Crystal record: Mg5Rh4Pt (P4/mmm)

The starting structure is a calculated one from the Alexandria database (agm003639160).

How was it computed?
Structure relaxed by r2SCAN in our DFT code. Also run on that structure: the hybrid HSE06 (our DFT code). Relaxed separately: PBEsol (our DFT code) and the machine-learned potential PET-MAD-S 1.6.

Computing times, on virtual CPUs of a shared AMD EPYC server
Method | k-points | One run
r2SCAN (our DFT code) | 11×11×2 | 49 s on 1 CPU
r2SCAN (VASP) | 11×11×2 | not given
PBEsol (our DFT code) | 11×11×2 | 35 s on 1 CPU
OFR2 (VASP) | 11×11×2 | not given
r2SCAN+SOC (our DFT code) | 11×11×2 | 42 s on 2 CPUs
HSE06 (our DFT code) | 10×10×2 | 38 s on 6 CPUs
PET-MAD-S 1.6 | n/a | under 1 s on 1 CPU
One run is the wall time to compute the 10-atom cell from scratch, at fixed geometry with those k-points, plus any analysis of its bands, orbitals and charges, which differs between methods.

HSE06 tends to make a metal's bands too wide and its moments too large, so a GGA is often nearer to measurement. The density of states is a broadened average over interpolated bands, and can be 20% or more from the value at the Fermi level itself.

Where are the atoms?
Tetragonal, P4/mmm (No. 123), with a = 3.101 Å, c = 15.453 Å
Mg 1a (0, 0, 0), 2g (0, 0, 0.1986), 2g (0, 0, 0.3963)
Rh 2h (1/2, 1/2, 0.0994), 2h (1/2, 1/2, 0.2980)
Pt 1d (1/2, 1/2, 1/2)

What does the calculation predict?
Property | Method and value
Formation energy (eV/atom) | r2SCAN gives −0.563, PBEsol gives −0.476, PET-MAD-S 1.6 gives −0.581
Volume per atom (Å³) | r2SCAN gives 14.86, PBEsol gives 14.75, PET-MAD-S 1.6 gives 14.82
Bulk modulus (GPa) | PBEsol gives 129, PET-MAD-S 1.6 gives 114
Density of states at E_F (states/eV per atom) | r2SCAN gives 0.44, HSE06 gives 0.32, PBEsol gives 0.54
Shear modulus (GPa) | PBEsol gives 63, PET-MAD-S 1.6 gives 67
Debye temperature from elasticity (K) | PBEsol gives 376, PET-MAD-S 1.6 gives 387
Highest phonon at Γ (cm⁻¹) | PBEsol gives 337, PET-MAD-S 1.6 gives 342

It has no band gap in r2SCAN, and the states at the Fermi level are mainly Rh d. It has none in HSE06 either.

What is known of its stability?
At 0 K, PBEsol finds no imaginary vibration at the zone centre.